Trigonal InGaAl2Sb4 from first principles

The starting structure is that of AlSb (P6_3mc), with 1/4 of the Al replaced by Ga and 1/4 of the Al replaced by In in one ordered arrangement.

Method
Structure relaxed by PBEsol in the program VASP. Also run on that structure: the hybrid HSE06 (PySCF). Relaxed separately: the machine-learned potential PET-MAD-S 1.6.

Computing times, on virtual CPUs of a shared server
Method | k-points | One run
PBEsol (VASP) | 6×6×2 | not given
r2SCAN (GPAW) | 6×6×2 | 4.8 min on 2 CPUs
HSE06 (PySCF) | 4×4×1 | not given
PET-MAD-S 1.6 | n/a | under 1 s on 1 CPU
One run is the wall time to compute the 8-atom cell from scratch, at fixed geometry with those k-points, plus any analysis of its bands, orbitals and charges, which differs between methods.

The hardness isn't simulated, but is estimated as 0.151 times the shear modulus, by Teter's empirical rule. In tests on known covalent crystals, that was typically within 20% of the measured hardness, and at times 50% off. It leaves out the hardening of real samples by alloying, dopants and other defects.

Properties
Property | Method and value
Band gap (eV) | PBEsol gives 0.00, HSE06 gives 0.51
Formation energy (eV/atom) | PBEsol gives −0.077, PET-MAD-S 1.6 gives −0.226
Volume per atom (Å³) | PBEsol gives 30.43, PET-MAD-S 1.6 gives 30.68
Bulk modulus (GPa) | PBEsol gives 49, PET-MAD-S 1.6 gives 48
Vickers hardness estimate (GPa) | PET-MAD-S 1.6 gives 3.9
Shear modulus (GPa) | PET-MAD-S 1.6 gives 26

It has no band gap in PBEsol.

Stability
At 0 K, PBEsol finds no imaginary vibration at the zone centre.

Structure
The crystal is trigonal (P3m1). Its primitive cell in extended XYZ format, in Å:
8
Lattice="-2.202 3.8139 0 -2.202 -3.8139 0 0 0 14.4957" pbc="T T T"
Al -2.202 1.271 0.01
Al 0 0 10.947
Ga 0 0 3.539
In -2.202 1.271 7.268
Sb 0 0 6.191
Sb -2.202 1.271 2.693
Sb 0 0 13.631
Sb -2.202 1.271 10.083

Al has 4 Sb at 2.68 to 2.69 Å; In has 4 Sb at 2.76 to 2.82 Å; Ga has 4 Sb at 2.65 to 2.68 Å.